Relaxed structures: InGaAl2O6

One point defect at a time was put into InGaAl2O6: Al vacancy (site 2 of 2); Ga vacancy. The perfect cell has 40 atoms. Its lattice was held, and the atoms relaxed.

A neutral Al vacancy (site 2 of 2) in InGaAl2O6 (R3), 40-atom cell, spin-polarized, relaxed in PBE (VASP):
{"group": "R3", "cell": {"a": 10.108, "c": 13.737}, "sites": [["Al", "3a", 0, 0, 0.3471], ["Al", "9b", 0.1604, 0.822, 0.6824], ["Al", "9b", 0.1616, 0.334, 0.9891], ["Ga", "3a", 0, 0, 0.1412], ["Ga", "9b", 0.0074, 0.5018, 0.1284], ["In", "3a", 0, 0, 0.8351], ["In", "9b", 0.1623, 0.8279, 0.202], ["O", "9b", 0.0003, 0.6909, 0.9292], ["O", "9b", 0.0027, 0.8266, 0.7479], ["O", "9b", 0.0041, 0.3259, 0.0745], ["O", "9b", 0.0147, 0.8362, 0.0804], ["O", "9b", 0.0495, 0.2193, 0.5784], ["O", "9b", 0.1554, 0.0175, 0.2568], ["O", "9b", 0.1562, 0.4798, 0.5913], ["O", "9b", 0.1739, 0.1542, 0.4141]]}

A neutral Ga vacancy in InGaAl2O6 (R3), 40-atom cell, spin-polarized, relaxed in PBE (VASP):
{"group": "R3", "cell": {"a": 10.108, "c": 13.737}, "sites": [["Al", "3a", 0, 0, 0.3416], ["Al", "3a", 0, 0, 0.6483], ["Al", "9b", 0.0046, 0.5069, 0.6526], ["Al", "9b", 0.0061, 0.5003, 0.3467], ["Ga", "9b", 0.003, 0.5029, 0.1396], ["In", "3a", 0, 0, 0.8626], ["In", "9b", 0.0195, 0.5071, 0.8632], ["O", "9b", 0.005, 0.3435, 0.7474], ["O", "9b", 0.0068, 0.8099, 0.0734], ["O", "9b", 0.0244, 0.1774, 0.5871], ["O", "9b", 0.0309, 0.6806, 0.5827], ["O", "9b", 0.1495, 0.4725, 0.5922], ["O", "9b", 0.1544, 0.1542, 0.7421], ["O", "9b", 0.1646, 0.0275, 0.2642], ["O", "9b", 0.1674, 0.6759, 0.0783]]}
